Relaxed structures: BN

In BN, one N atom in 32 was replaced by C or O. All runs used one cell of 64 atoms, in which the atoms and the lattice relaxed.

C substituting for N in BN (R3m), 1 in 32, spin-polarized, relaxed in r2SCAN+rVV10:
{"group": "R3m", "cell": {"a": 10.026, "c": 19.498}, "sites": [["B", "3a", 0, 0, 0.0003], ["B", "3a", 0, 0, 0.5002], ["B", "9b", 0, 0.5, 0.0002], ["B", "9b", 0.0833, 0.1667, 0.6669], ["B", "9b", 0.0834, 0.1667, 0.1668], ["B", "9b", 0.1667, 0.0833, 0.3336], ["B", "9b", 0.1667, 0.3335, 0.8334], ["B", "9b", 0.1735, 0.0867, 0.8335], ["B", "18c", 0, 0.25, 0.0003], ["B", "18c", 0.0849, 0.417, 0.1668], ["C", "3a", 0, 0, 0.8336], ["N", "3a", 0, 0, 0.3337], ["N", "9b", 0, 0.5, 0.3339], ["N", "9b", 0.0001, 0.5001, 0.8336], ["N", "9b", 0.083, 0.1661, 0.5003], ["N", "9b", 0.0833, 0.1667, 0.0006], ["N", "9b", 0.1666, 0.0833, 0.1669], ["N", "9b", 0.1667, 0.0833, 0.6669], ["N", "18c", 0, 0.25, 0.3338], ["N", "18c", 0.081, 0.4137, 0.5003]]}

C substituting for N in BN (R3m), 1 in 32, spin-polarized, relaxed in rVV10:
{"group": "R3m", "cell": {"a": 10.09, "c": 19.86}, "sites": [["B", "3a", 0, 0, 0.0001], ["B", "3a", 0, 0, 0.5005], ["B", "9b", 0, 0.5, 0], ["B", "9b", 0.0833, 0.1667, 0.6667], ["B", "9b", 0.0834, 0.1668, 0.1669], ["B", "9b", 0.1667, 0.0833, 0.3334], ["B", "9b", 0.1667, 0.3335, 0.8336], ["B", "9b", 0.1729, 0.0865, 0.8336], ["B", "18c", 0, 0.25, 0.0002], ["B", "18c", 0.0848, 0.417, 0.167], ["C", "3a", 0, 0, 0.8338], ["N", "3a", 0, 0, 0.3334], ["N", "9b", 0, 0.5, 0.3338], ["N", "9b", 0.0001, 0.5, 0.8338], ["N", "9b", 0.083, 0.1661, 0.5006], ["N", "9b", 0.0834, 0.1667, 0.0004], ["N", "9b", 0.1667, 0.0833, 0.167], ["N", "9b", 0.1667, 0.0833, 0.6667], ["N", "18c", 0, 0.25, 0.3336], ["N", "18c", 0.0811, 0.4138, 0.5005]]}

O substituting for N in BN (R3m), 1 in 32, spin-polarized, relaxed in r2SCAN+rVV10:
{"group": "R3m", "cell": {"a": 10.002, "c": 19.255}, "sites": [["B", "3a", 0, 0, 0.0002], ["B", "3a", 0, 0, 0.4999], ["B", "9b", 0.0002, 0.5001, 0.0007], ["B", "9b", 0.0831, 0.1662, 0.1675], ["B", "9b", 0.0834, 0.1668, 0.6667], ["B", "9b", 0.1666, 0.0833, 0.334], ["B", "9b", 0.1672, 0.3345, 0.8339], ["B", "9b", 0.1722, 0.0861, 0.833], ["B", "18c", 0.0001, 0.2502, 0.0002], ["B", "18c", 0.0839, 0.4169, 0.1668], ["N", "3a", 0, 0, 0.3343], ["N", "9b", 0.0834, 0.1668, 0.9998], ["N", "9b", 0.0834, 0.1668, 0.5], ["N", "9b", 0.1665, 0.0833, 0.6674], ["N", "9b", 0.1666, 0.0833, 0.1676], ["N", "9b", 0.1667, 0.3333, 0.6664], ["N", "9b", 0.1667, 0.3333, 0.1671], ["N", "18c", 0, 0.25, 0.3341], ["N", "18c", 0.0002, 0.2492, 0.8335], ["O", "3a", 0, 0, 0.8314]]}
